Relaxed structures: ZrTa2N3

Hydrostatic pressure was applied to ZrTa2N3. The atoms and the lattice relaxed at each pressure.

ZrTa2N3 (C2/m), at 2.5 GPa, relaxed in PBE (VASP):
{"group": "C2/m", "cell": {"a": 13.746, "b": 3.16, "c": 6.299, "beta": 103.15}, "sites": [["N", "4i", 0.0035, 0, 0.2513], ["N", "4i", 0.1653, 0.5, 0.0907], ["N", "4i", 0.1676, 0.5, 0.5756], ["Ta", "2b", 0, 0.5, 0], ["Ta", "2d", 0, 0.5, 0.5], ["Ta", "4i", 0.165, 0, 0.3322], ["Zr", "4i", 0.1646, 0, 0.8321]]}

ZrTa2N3 (C2/m), at 5 GPa, relaxed in PBE (VASP):
{"group": "C2/m", "cell": {"a": 13.709, "b": 3.151, "c": 6.283, "beta": 103.16}, "sites": [["N", "4i", 0.0036, 0, 0.2514], ["N", "4i", 0.1653, 0.5, 0.0907], ["N", "4i", 0.1674, 0.5, 0.5757], ["Ta", "2b", 0, 0.5, 0], ["Ta", "2d", 0, 0.5, 0.5], ["Ta", "4i", 0.1653, 0, 0.3324], ["Zr", "4i", 0.1647, 0, 0.8323]]}

ZrTa2N3 (C2/m), at 10 GPa, relaxed in PBE (VASP):
{"group": "C2/m", "cell": {"a": 13.638, "b": 3.136, "c": 6.251, "beta": 103.19}, "sites": [["N", "4i", 0.0037, 0, 0.2515], ["N", "4i", 0.1653, 0.5, 0.0905], ["N", "4i", 0.1672, 0.5, 0.5759], ["Ta", "2b", 0, 0.5, 0], ["Ta", "2d", 0, 0.5, 0.5], ["Ta", "4i", 0.1658, 0, 0.3325], ["Zr", "4i", 0.1647, 0, 0.8325]]}
